Trigonal GaSnSbTe4 from first principles

GaSnSbTe4 was derived from ScSnSbTe4 (R3m; itself made from SnSb2Te4 by substitution) by replacing Sc by Ga.

We optimised the atoms and lattice with plane-wave r2SCAN+rVV10 in our DFT code, keeping the symmetry. We then ran the hybrid HSE06 (our DFT code) on the result. For comparison we relaxed it with rVV10 (our DFT code) and optPBE-vdW (VASP).

Computing times, on virtual CPUs of a shared AMD EPYC server
Method | k-points | One run
r2SCAN+rVV10 (our DFT code) | 10×10×10 | 2.7 min on 2 CPUs
r2SCAN+rVV10 (VASP) | 10×10×10 | not given
rVV10 (our DFT code) | 10×10×10 | 3.1 min on 1 CPU
optPBE-vdW (VASP) | 10×10×10 | not given
r2SCAN (VASP) | 10×10×10 | not given
HSE06 (our DFT code) | 10×10×10 | 2.8 min on 16 CPUs
One run is the wall time to compute the 7-atom cell from scratch, at fixed geometry with those k-points, plus any analysis of its bands, orbitals and charges, which differs between methods.

HSE06 tends to make a metal's bands too wide and its moments too large, so a GGA is often nearer to measurement. optPBE-vdW is a nonlocal van der Waals functional whose exchange was fitted to molecular dimers. The density of states is a broadened average over interpolated bands, and can be 20% or more from the value at the Fermi level itself.

The crystal is trigonal (R3m). Its primitive cell in fractional coordinates:
a, b, c = 4.227, 4.227, 13.912 Å; α, β, γ = 90°, 98.74°, 60°
Ga 0.8547 0.5727 0.282
Sn 0.0063 0.9968 0.0095
Sb 0.1474 0.4263 0.7211
Te 0.2517 0.8742 0.3775
Te 0.7307 0.1346 0.5961
Te 0.5797 0.7101 0.8696
Te 0.4295 0.2853 0.1442

Property | Method and value
Formation energy (eV/atom) | r2SCAN+rVV10 gives −0.188, rVV10 gives −0.169, optPBE-vdW gives −0.179
Volume per atom (Å³) | r2SCAN+rVV10 gives 30.28, rVV10 gives 31.95, optPBE-vdW gives 32.04
Density of states at E_F (states/eV per atom) | r2SCAN+rVV10 gives 0.34, HSE06 gives 0.25, rVV10 gives 0.44, optPBE-vdW gives 0.41

It has no band gap in r2SCAN+rVV10. It has none in HSE06 either.